Relaxed structures: W3MoS8

One point defect at a time was put into W3MoS8: S-on-Mo antisite; W-on-Mo antisite. The perfect cell has 48 atoms. Its lattice was held, and the atoms relaxed.

W3MoS8 (P-6m2), relaxed in r2SCAN+D3(BJ) (VASP):
{"group": "P-6m2", "cell": {"a": 3.169, "c": 24.753}, "sites": [["Mo", "1c", "1/3", "2/3", 0], ["S", "2g", 0, 0, 0.0628], ["S", "2g", 0, 0, 0.4369], ["S", "2h", "1/3", "2/3", 0.1866], ["S", "2h", "1/3", "2/3", 0.3127], ["W", "1d", "1/3", "2/3", 0.5], ["W", "2g", 0, 0, 0.2497]]}

A neutral S-on-Mo antisite in W3MoS8 (P-6m2), 48-atom cell, relaxed in r2SCAN+D3(BJ) (VASP):
{"group": "Amm2", "cell": {"a": 24.753, "b": 6.338, "c": 10.977}, "sites": [["Mo", "2a", 0, 0, 0.8344], ["Mo", "4d", 0, 0.241, 0.584], ["S", "2a", 0, 0, 0.2662], ["S", "4c", 0.0624, 0, 0.504], ["S", "4c", 0.0625, 0, 0.9999], ["S", "4c", 0.1857, 0, 0.8341], ["S", "4c", 0.1858, 0, 0.3344], ["S", "4c", 0.3118, 0, 0.8343], ["S", "4c", 0.3119, 0, 0.3344], ["S", "4c", 0.4369, 0, 0.0009], ["S", "4c", 0.4369, 0, 0.5009], ["S", "8f", 0.0629, 0.2431, 0.7516], ["S", "8f", 0.1857, 0.2499, 0.5844], ["S", "8f", 0.3119, 0.2499, 0.0843], ["S", "8f", 0.4369, 0.25, 0.7509], ["W", "2b", 0.5, 0, 0.3342], ["W", "2b", 0.5, 0, 0.8342], ["W", "4c", 0.2487, 0, 0.001], ["W", "4c", 0.2488, 0, 0.5011], ["W", "4e", 0.5, 0.25, 0.0842], ["W", "8f", 0.2488, 0.2499, 0.2509]]}

A neutral S-on-Mo antisite in W3MoS8 (P-6m2), 48-atom cell, relaxed in rev-vdW-DF2 (VASP):
{"group": "Amm2", "cell": {"a": 24.76, "b": 6.338, "c": 10.978}, "sites": [["Mo", "2a", 0, 0, 0.8356], ["Mo", "4d", 0, 0.2409, 0.5838], ["S", "2a", 0, 0, 0.267], ["S", "4c", 0.0628, 0, 0.5025], ["S", "4c", 0.0631, 0, 0.0007], ["S", "4c", 0.185, 0, 0.8341], ["S", "4c", 0.1851, 0, 0.3344], ["S", "4c", 0.3124, 0, 0.8344], ["S", "4c", 0.3125, 0, 0.3344], ["S", "4c", 0.4363, 0, 0.0009], ["S", "4c", 0.4363, 0, 0.5009], ["S", "8f", 0.0637, 0.2414, 0.7514], ["S", "8f", 0.1849, 0.2498, 0.5844], ["S", "8f", 0.3125, 0.2499, 0.0843], ["S", "8f", 0.4363, 0.25, 0.7509], ["W", "2b", 0.5, 0, 0.3342], ["W", "2b", 0.5, 0, 0.8342], ["W", "4c", 0.2486, 0, 0.0011], ["W", "4c", 0.2487, 0, 0.5011], ["W", "4e", 0.5, 0.25, 0.0842], ["W", "8f", 0.2487, 0.2499, 0.2509]]}

A neutral W-on-Mo antisite in W3MoS8 (P-6m2), 48-atom cell, relaxed in r2SCAN+D3(BJ) (VASP):
{"group": "P-6m2", "cell": {"a": 6.338, "c": 24.753}, "sites": [["Mo", "3k", 0.001, 0.5005, 0.5], ["S", "2g", 0, 0, 0.1872], ["S", "2g", 0, 0, 0.3133], ["S", "2h", "1/3", "2/3", 0.0631], ["S", "2h", "1/3", "2/3", 0.4371], ["S", "6n", 0, 0.5, 0.3133], ["S", "6n", 0.3329, 0.1664, 0.4372], ["S", "6n", "1/3", "1/6", 0.0631], ["S", "6n", 0.5, 0, 0.1872], ["W", "1a", 0, 0, 0], ["W", "1b", 0, 0, 0.5], ["W", "2h", "1/3", "2/3", 0.2502], ["W", "3j", 0.5, 0, 0], ["W", "6n", 0.3333, 0.1667, 0.2503]]}

A neutral W-on-Mo antisite in W3MoS8 (P-6m2), 48-atom cell, relaxed in rev-vdW-DF2 (VASP):
{"group": "P-6m2", "cell": {"a": 6.338, "c": 24.76}, "sites": [["Mo", "3k", 0.0009, 0.5005, 0.5], ["S", "2g", 0, 0, 0.1865], ["S", "2g", 0, 0, 0.314], ["S", "2h", "1/3", "2/3", 0.0637], ["S", "2h", "1/3", "2/3", 0.4366], ["S", "6n", 0, 0.5, 0.314], ["S", "6n", 0.3332, 0.1666, 0.4366], ["S", "6n", "1/3", "1/6", 0.0637], ["S", "6n", 0.5, 0, 0.1865], ["W", "1a", 0, 0, 0], ["W", "1b", 0, 0, 0.5], ["W", "2h", "1/3", "2/3", 0.2503], ["W", "3j", 0, 0.5, 0], ["W", "6n", 0.3333, 0.1667, 0.2503]]}
